Relaxed structures: NiWO4

In NiWO4, the spins of the Ni atoms were started parallel, alternating in sign from one plane of Ni to the next, or absent. The atoms, the lattice and the sizes of the moments relaxed in each state.

NiWO4 (P2/c), spins ferromagnetic, relaxed in PBE (VASP):
{"group": "P2/c", "cell": {"a": 4.615, "b": 5.713, "c": 4.964, "beta": 90.11}, "sites": [["Ni", "2f", 0.5, 0.3465, 0.25], ["O", "4g", 0.2208, 0.1101, 0.4299], ["O", "4g", 0.2604, 0.3775, 0.9051], ["W", "2e", 0, 0.1771, 0.75]]}

NiWO4 (P2/c), spins alternating (001) planes, relaxed in PBE (VASP):
{"group": "P2/c", "cell": {"a": 4.614, "b": 5.71, "c": 4.962, "beta": 90.05}, "sites": [["Ni", "2f", 0.5, 0.3462, 0.75], ["O", "4g", 0.2207, 0.1104, 0.9292], ["O", "4g", 0.2603, 0.3773, 0.4053], ["W", "2e", 0, 0.1772, 0.25]]}

NiWO4 (P2/c), spins alternating (100) planes, relaxed in r2SCAN (VASP):
{"group": "P2/c", "cell": {"a": 4.583, "b": 5.661, "c": 4.917, "beta": 90.07}, "sites": [["Ni", "2f", 0.5, 0.3438, 0.75], ["O", "4g", 0.2217, 0.1091, 0.5703], ["O", "4g", 0.2602, 0.3788, 0.0948], ["W", "2e", 0, 0.1792, 0.25]]}

NiWO4 (P2/c), spins alternating (100) planes, relaxed in PBE (VASP):
{"group": "P2/c", "cell": {"a": 4.609, "b": 5.707, "c": 4.96, "beta": 90.11}, "sites": [["Ni", "2f", 0.5, 0.346, 0.75], ["O", "4g", 0.2212, 0.1098, 0.9295], ["O", "4g", 0.2608, 0.3778, 0.4052], ["W", "2e", 0, 0.1772, 0.25]]}

NiWO4 (P2/c), no spin, relaxed in PBE (VASP):
{"group": "P2/c", "cell": {"a": 4.558, "b": 5.649, "c": 4.951, "beta": 90.67}, "sites": [["Ni", "2f", 0.5, 0.3491, 0.25], ["O", "4g", 0.2254, 0.1129, 0.4268], ["O", "4g", 0.2653, 0.3784, 0.909], ["W", "2e", 0, 0.1734, 0.75]]}
